Relaxed structures: Ba2SrPbO

Biaxial strain was applied to Ba2SrPbO in the (001) plane. Positive strain is tensile. The atoms and the rest of the lattice relaxed, so that the only stress is the imposed one.

Ba2SrPbO (P4/mmm), relaxed in PBE (Quantum ESPRESSO):
{"group": "P4/mmm", "cell": {"a": 5.505, "c": 5.283}, "sites": [["Ba", "2e", 0, 0.5, 0.5], ["O", "1d", 0.5, 0.5, 0.5], ["Pb", "1a", 0, 0, 0], ["Sr", "1c", 0.5, 0.5, 0]]}

Ba2SrPbO (P4/mmm), +1.2% biaxial strain in the (001) plane, relaxed in PBE (Quantum ESPRESSO):
{"group": "P4/mmm", "cell": {"a": 5.571, "c": 5.225}, "sites": [["Ba", "2e", 0, 0.5, 0.5], ["O", "1d", 0.5, 0.5, 0.5], ["Pb", "1a", 0, 0, 0], ["Sr", "1c", 0.5, 0.5, 0]]}

Ba2SrPbO (P4/mmm), +2.4% biaxial strain in the (001) plane, relaxed in PBE (Quantum ESPRESSO):
{"group": "P4/mmm", "cell": {"a": 5.638, "c": 5.177}, "sites": [["Ba", "2e", 0, 0.5, 0.5], ["O", "1d", 0.5, 0.5, 0.5], ["Pb", "1a", 0, 0, 0], ["Sr", "1c", 0.5, 0.5, 0]]}

Ba2SrPbO (P4/mmm), +3.6% biaxial strain in the (001) plane, relaxed in PBE (Quantum ESPRESSO):
{"group": "P4/mmm", "cell": {"a": 5.704, "c": 5.139}, "sites": [["Ba", "2e", 0, 0.5, 0.5], ["O", "1d", 0.5, 0.5, 0.5], ["Pb", "1a", 0, 0, 0], ["Sr", "1c", 0.5, 0.5, 0]]}

Ba2SrPbO (P4/mmm), +3.6% biaxial strain in the (001) plane, other dimensions held, relaxed in PBE (Quantum ESPRESSO):
{"group": "P4/mmm", "cell": {"a": 5.704, "c": 5.283}, "sites": [["Ba", "2e", 0, 0.5, 0.5], ["O", "1d", 0.5, 0.5, 0.5], ["Pb", "1a", 0, 0, 0], ["Sr", "1c", 0.5, 0.5, 0]]}
